Relaxed structures: InGaAl2N4

A uniaxial stress strained InGaAl2N4 along [010]. Positive strain is tensile. Indices refer to the conventional cell of the ordered crystal (Cm). The atoms and the rest of the lattice relaxed, so that the only stress is the imposed one.

InGaAl2N4 (Cm), relaxed in PBEsol (VASP):
{"group": "Cm", "cell": {"a": 11.878, "b": 3.226, "c": 5.605, "beta": 117.91}, "sites": [["Al", "2a", 0.0024, 0.5, 0.1675], ["Al", "2a", 0.2437, 0, 0.5763], ["Ga", "2a", 0.2538, 0.5, 0.0858], ["In", "2a", 0.497, 0.5, 0.6664], ["N", "2a", 0.0615, 0, 0.3725], ["N", "2a", 0.0712, 0.5, 0.9299], ["N", "2a", 0.2949, 0.5, 0.4705], ["N", "2a", 0.3155, 0, 0.9712]]}

InGaAl2N4 (Cm), -2.4% uniaxial strain along [010], relaxed in PBEsol (VASP):
{"group": "Cm", "cell": {"a": 11.94, "b": 3.148, "c": 5.649, "beta": 118.01}, "sites": [["Al", "2a", 0.2566, 0.5, 0.4232], ["Al", "2a", 0.4982, 0, 0.8338], ["Ga", "2a", 0.2468, 0, 0.9141], ["In", "2a", 0.0038, 0, 0.3363], ["N", "2a", 0.1841, 0.5, 0.0308], ["N", "2a", 0.2045, 0, 0.5319], ["N", "2a", 0.4283, 0, 0.0662], ["N", "2a", 0.4378, 0.5, 0.6236]]}

InGaAl2N4 (Cm), -1.2% uniaxial strain along [010], relaxed in PBEsol (VASP):
{"group": "Cm", "cell": {"a": 11.91, "b": 3.187, "c": 5.627, "beta": 117.96}, "sites": [["Al", "2a", 0.0021, 0.5, 0.1669], ["Al", "2a", 0.2436, 0, 0.5765], ["Ga", "2a", 0.2535, 0.5, 0.0858], ["In", "2a", 0.4966, 0.5, 0.665], ["N", "2a", 0.0619, 0, 0.3745], ["N", "2a", 0.0715, 0.5, 0.9319], ["N", "2a", 0.2952, 0.5, 0.4693], ["N", "2a", 0.3157, 0, 0.9702]]}

InGaAl2N4 (Cm), +1.2% uniaxial strain along [010], relaxed in PBEsol (VASP):
{"group": "Cm", "cell": {"a": 11.846, "b": 3.264, "c": 5.583, "beta": 117.87}, "sites": [["Al", "2a", 0.0026, 0.5, 0.1682], ["Al", "2a", 0.2439, 0, 0.5761], ["Ga", "2a", 0.2542, 0.5, 0.0857], ["In", "2a", 0.4974, 0.5, 0.6677], ["N", "2a", 0.0612, 0, 0.3705], ["N", "2a", 0.0708, 0.5, 0.9279], ["N", "2a", 0.2945, 0.5, 0.4717], ["N", "2a", 0.3154, 0, 0.9723]]}

InGaAl2N4 (Cm), +2.4% uniaxial strain along [010], relaxed in PBEsol (VASP):
{"group": "Cm", "cell": {"a": 11.813, "b": 3.303, "c": 5.56, "beta": 117.83}, "sites": [["Al", "2a", 0.0029, 0.5, 0.1688], ["Al", "2a", 0.244, 0, 0.5759], ["Ga", "2a", 0.2545, 0.5, 0.0857], ["In", "2a", 0.4978, 0.5, 0.6691], ["N", "2a", 0.0609, 0, 0.3684], ["N", "2a", 0.0705, 0.5, 0.9257], ["N", "2a", 0.2942, 0.5, 0.473], ["N", "2a", 0.3152, 0, 0.9734]]}

InGaAl2N4 (Cm), +2.4% uniaxial strain along [010], other dimensions held, relaxed in PBEsol (VASP):
{"group": "Cm", "cell": {"a": 11.878, "b": 3.303, "c": 5.605, "beta": 117.91}, "sites": [["Al", "2a", 0.0028, 0.5, 0.1683], ["Al", "2a", 0.2441, 0, 0.576], ["Ga", "2a", 0.2541, 0.5, 0.086], ["In", "2a", 0.498, 0.5, 0.6686], ["N", "2a", 0.0611, 0, 0.3694], ["N", "2a", 0.0703, 0.5, 0.9265], ["N", "2a", 0.2945, 0.5, 0.4725], ["N", "2a", 0.3151, 0, 0.9728]]}
